Relaxed structures: Si4C3Ge

In Si4C3Ge, one Si atom in 32 was replaced by B, P or Ga. All runs used one cell of 64 atoms, in which the atoms and the lattice relaxed.

Si4C3Ge (P-43m), relaxed in r2SCAN+D3(BJ):
{"group": "P-43m", "cell": {"a": 4.644}, "sites": [["C", "3d", 0, 0, 0.5], ["Ge", "1b", 0.5, 0.5, 0.5], ["Si", "4e", 0.228, 0.228, 0.772]]}

B substituting for Si in Si4C3Ge (P-43m), 1 in 32, relaxed in r2SCAN:
{"group": "R3m", "cell": {"a": 13.134, "c": 16.082}, "sites": [["B", "3a", 0, 0, 0.3884], ["C", "9b", 0.0783, 0.1566, 0.4149], ["C", "9b", 0.0834, 0.1667, 0.9164], ["C", "9b", 0.1651, 0.0826, 0.0841], ["C", "9b", 0.1666, 0.0833, 0.5829], ["C", "18c", 0.0001, 0.2494, 0.2496], ["C", "18c", 0.0833, 0.4155, "5/12"], ["Ge", "3a", 0, 0, 0.2647], ["Ge", "3a", 0, 0, 0.7493], ["Ge", "9b", 0.0001, 0.5001, 0.7496], ["Ge", "9b", 0.0017, 0.5008, 0.2498], ["Si", "3a", 0, 0, 0.8855], ["Si", "9b", 0.0751, 0.1502, 0.5352], ["Si", "9b", 0.0759, 0.1517, 0.0379], ["Si", "9b", 0.1667, 0.3335, 0.219], ["Si", "9b", 0.1668, 0.3336, 0.7198], ["Si", "9b", 0.1769, 0.0884, 0.2061], ["Si", "9b", 0.1819, 0.0909, 0.7043], ["Si", "18c", 0.0146, 0.2578, 0.8713], ["Si", "18c", 0.0148, 0.2537, 0.3712]]}

B substituting for Si in Si4C3Ge (P-43m), 1 in 32, relaxed in PBE:
{"group": "R3m", "cell": {"a": 13.2, "c": 16.174}, "sites": [["B", "3a", 0, 0, 0.3891], ["C", "9b", 0.0775, 0.1549, 0.4148], ["C", "9b", 0.0834, 0.1668, 0.9164], ["C", "9b", 0.1652, 0.0826, 0.084], ["C", "9b", 0.1666, 0.0833, 0.583], ["C", "18c", 0.0001, 0.2493, 0.2496], ["C", "18c", 0.0832, 0.4152, 0.4167], ["Ge", "3a", 0, 0, 0.2652], ["Ge", "3a", 0, 0, 0.7493], ["Ge", "9b", 0.0002, 0.5001, 0.7497], ["Ge", "9b", 0.0017, 0.5009, 0.2497], ["Si", "3a", 0, 0, 0.886], ["Si", "9b", 0.0747, 0.1494, 0.5352], ["Si", "9b", 0.0755, 0.151, 0.0376], ["Si", "9b", 0.1667, 0.3335, 0.2196], ["Si", "9b", 0.1668, 0.3336, 0.7202], ["Si", "9b", 0.1772, 0.0886, 0.2057], ["Si", "9b", 0.1826, 0.0913, 0.7042], ["Si", "18c", 0.0153, 0.2582, 0.8711], ["Si", "18c", 0.0154, 0.2537, 0.371]]}

B substituting for Si in Si4C3Ge (P-43m), 1 in 32, relaxed in r2SCAN+D3(BJ):
{"group": "R3m", "cell": {"a": 13.088, "c": 16.027}, "sites": [["B", "3a", 0, 0, 0.3887], ["C", "9b", 0.0784, 0.1569, 0.415], ["C", "9b", 0.0833, 0.1667, 0.9164], ["C", "9b", 0.1651, 0.0825, 0.0841], ["C", "9b", 0.1666, 0.0833, 0.5828], ["C", "18c", 0.0001, 0.2494, 0.2496], ["C", "18c", 0.0833, 0.4155, 0.4167], ["Ge", "3a", 0, 0, 0.2649], ["Ge", "3a", 0, 0, 0.7492], ["Ge", "9b", 0.0001, 0.5001, 0.7495], ["Ge", "9b", 0.0017, 0.5008, 0.2499], ["Si", "3a", 0, 0, 0.8854], ["Si", "9b", 0.0751, 0.1502, 0.5353], ["Si", "9b", 0.0759, 0.1518, 0.0379], ["Si", "9b", 0.1667, 0.3335, 0.2189], ["Si", "9b", 0.1668, 0.3336, 0.7199], ["Si", "9b", 0.1769, 0.0885, 0.2061], ["Si", "9b", 0.1819, 0.0909, 0.7042], ["Si", "18c", 0.0146, 0.2577, 0.8713], ["Si", "18c", 0.0147, 0.2538, 0.3712]]}

P substituting for Si in Si4C3Ge (P-43m), 1 in 32, relaxed in r2SCAN:
{"group": "R3m", "cell": {"a": 13.171, "c": 16.13}, "sites": [["C", "9b", 0.0801, 0.1601, 0.4164], ["C", "9b", 0.0834, 0.1668, 0.9168], ["C", "9b", 0.1663, 0.0832, 0.0835], ["C", "9b", 0.1666, 0.0833, 0.5843], ["C", "18c", 0.0835, 0.4167, 0.9166], ["C", "18c", 0.0835, 0.416, 0.4166], ["Ge", "3a", 0, 0, 0.249], ["Ge", "3a", 0, 0, 0.7505], ["Ge", "9b", 0.0003, 0.5002, 0.7507], ["Ge", "9b", 0.0005, 0.5002, 0.2491], ["P", "3a", 0, 0, 0.3841], ["Si", "3a", 0, 0, 0.8864], ["Si", "9b", 0.0001, 0.5001, 0.3858], ["Si", "9b", 0.075, 0.1499, 0.5392], ["Si", "9b", 0.0759, 0.1518, 0.0379], ["Si", "9b", 0.1669, 0.3337, 0.2201], ["Si", "9b", 0.1816, 0.0908, 0.7052], ["Si", "9b", 0.1833, 0.0916, 0.2047], ["Si", "18c", 0.0137, 0.257, 0.3704], ["Si", "18c", 0.0149, 0.2572, 0.8712]]}

P substituting for Si in Si4C3Ge (P-43m), 1 in 32, relaxed in PBE:
{"group": "R3m", "cell": {"a": 13.243, "c": 16.219}, "sites": [["C", "9b", 0.08, 0.1599, 0.9165], ["C", "9b", 0.0834, 0.1667, 0.4168], ["C", "9b", 0.1664, 0.0832, 0.5835], ["C", "9b", 0.1667, 0.0833, 0.0844], ["C", "18c", 0.0834, 0.4167, 0.4166], ["C", "18c", 0.0835, 0.416, 0.9166], ["Ge", "3a", 0, 0, 0.2505], ["Ge", "3a", 0, 0, 0.7486], ["Ge", "9b", 0.0003, 0.5002, 0.2507], ["Ge", "9b", 0.0005, 0.5003, 0.7491], ["P", "3a", 0, 0, 0.8842], ["Si", "3a", 0, 0, 0.3869], ["Si", "9b", 0.0001, 0.5001, 0.8862], ["Si", "9b", 0.0747, 0.1493, 0.039], ["Si", "9b", 0.0756, 0.1512, 0.5377], ["Si", "9b", 0.1669, 0.3337, 0.7206], ["Si", "9b", 0.1822, 0.0911, 0.2051], ["Si", "9b", 0.184, 0.092, 0.7045], ["Si", "18c", 0.0143, 0.2573, 0.8703], ["Si", "18c", 0.0156, 0.2575, 0.371]]}

P substituting for Si in Si4C3Ge (P-43m), 1 in 32, relaxed in r2SCAN+D3(BJ):
{"group": "R3m", "cell": {"a": 13.124, "c": 16.073}, "sites": [["C", "9b", 0.08, 0.1601, 0.9164], ["C", "9b", 0.0834, 0.1668, 0.4168], ["C", "9b", 0.1663, 0.0832, 0.5835], ["C", "9b", 0.1666, 0.0833, 0.0843], ["C", "18c", 0.0834, 0.416, 0.9166], ["C", "18c", 0.0835, 0.4167, 0.4166], ["Ge", "3a", 0, 0, 0.2505], ["Ge", "3a", 0, 0, 0.7489], ["Ge", "9b", 0.0003, 0.5002, 0.2507], ["Ge", "9b", 0.0005, 0.5003, 0.7491], ["P", "3a", 0, 0, 0.884], ["Si", "3a", 0, 0, 0.3865], ["Si", "9b", 0.0002, 0.5001, 0.8858], ["Si", "9b", 0.075, 0.1499, 0.0392], ["Si", "9b", 0.0759, 0.1518, 0.5379], ["Si", "9b", 0.1669, 0.3338, 0.7201], ["Si", "9b", 0.1816, 0.0908, 0.2052], ["Si", "9b", 0.1833, 0.0917, 0.7047], ["Si", "18c", 0.0137, 0.257, 0.8705], ["Si", "18c", 0.015, 0.2572, 0.3712]]}

Ga substituting for Si in Si4C3Ge (P-43m), 1 in 32, relaxed in r2SCAN:
{"group": "R3m", "cell": {"a": 13.23, "c": 16.081}, "sites": [["C", "9b", 0.0831, 0.1662, 0.9168], ["C", "9b", 0.0897, 0.1794, 0.4165], ["C", "9b", 0.1661, 0.0831, 0.084], ["C", "9b", 0.1666, 0.0833, 0.5818], ["C", "18c", 0.0014, 0.2497, 0.7498], ["C", "18c", 0.0824, 0.4158, 0.9166], ["Ga", "3a", 0, 0, 0.3919], ["Ge", "3a", 0, 0, 0.2489], ["Ge", "3a", 0, 0, 0.7494], ["Ge", "9b", 0.1671, 0.3341, 0.5835], ["Ge", "9b", 0.1672, 0.3344, 0.0821], ["Si", "3a", 0, 0, 0.886], ["Si", "9b", 0.0003, 0.5002, 0.8852], ["Si", "9b", 0.0005, 0.5003, 0.3869], ["Si", "9b", 0.0762, 0.1524, 0.0387], ["Si", "9b", 0.0765, 0.1531, 0.5369], ["Si", "9b", 0.1807, 0.0904, 0.7039], ["Si", "9b", 0.1829, 0.0915, 0.2065], ["Si", "18c", 0.0146, 0.2568, 0.8713], ["Si", "18c", 0.0158, 0.2603, 0.3716]]}

Ga substituting for Si in Si4C3Ge (P-43m), 1 in 32, relaxed in PBE:
{"group": "R3m", "cell": {"a": 13.307, "c": 16.167}, "sites": [["C", "9b", 0.0831, 0.1661, 0.9169], ["C", "9b", 0.09, 0.18, 0.4165], ["C", "9b", 0.1661, 0.083, 0.084], ["C", "9b", 0.1666, 0.0833, 0.5817], ["C", "18c", 0.0015, 0.2497, 0.7497], ["C", "18c", 0.0824, 0.4157, 0.9166], ["Ga", "3a", 0, 0, 0.3928], ["Ge", "3a", 0, 0, 0.2487], ["Ge", "3a", 0, 0, 0.7494], ["Ge", "9b", 0.1671, 0.3342, 0.5835], ["Ge", "9b", 0.1672, 0.3345, 0.0821], ["Si", "3a", 0, 0, 0.8864], ["Si", "9b", 0.0003, 0.5002, 0.8856], ["Si", "9b", 0.0005, 0.5002, 0.3874], ["Si", "9b", 0.076, 0.1519, 0.0386], ["Si", "9b", 0.0762, 0.1525, 0.5367], ["Si", "9b", 0.1812, 0.0906, 0.7037], ["Si", "9b", 0.1837, 0.0919, 0.2064], ["Si", "18c", 0.0152, 0.257, 0.8711], ["Si", "18c", 0.0163, 0.2608, 0.3714]]}

Ga substituting for Si in Si4C3Ge (P-43m), 1 in 32, relaxed in r2SCAN+D3(BJ):
{"group": "R3m", "cell": {"a": 13.182, "c": 16.027}, "sites": [["C", "9b", 0.0831, 0.1662, 0.9169], ["C", "9b", 0.0896, 0.1792, 0.4165], ["C", "9b", 0.1661, 0.083, 0.084], ["C", "9b", 0.1666, 0.0833, 0.5819], ["C", "18c", 0, 0.2509, 0.2499], ["C", "18c", 0.0014, 0.2497, 0.7498], ["Ga", "3a", 0, 0, 0.3921], ["Ge", "3a", 0, 0, 0.2489], ["Ge", "3a", 0, 0, 0.7495], ["Ge", "9b", 0.1671, 0.3341, 0.5835], ["Ge", "9b", 0.1672, 0.3344, 0.0822], ["Si", "3a", 0, 0, 0.886], ["Si", "9b", 0.0003, 0.5002, 0.8852], ["Si", "9b", 0.0005, 0.5002, 0.387], ["Si", "9b", 0.0762, 0.1524, 0.0386], ["Si", "9b", 0.0765, 0.153, 0.5369], ["Si", "9b", 0.1807, 0.0904, 0.7039], ["Si", "9b", 0.1831, 0.0916, 0.2065], ["Si", "18c", 0.0147, 0.2568, 0.8712], ["Si", "18c", 0.0157, 0.2603, 0.3715]]}
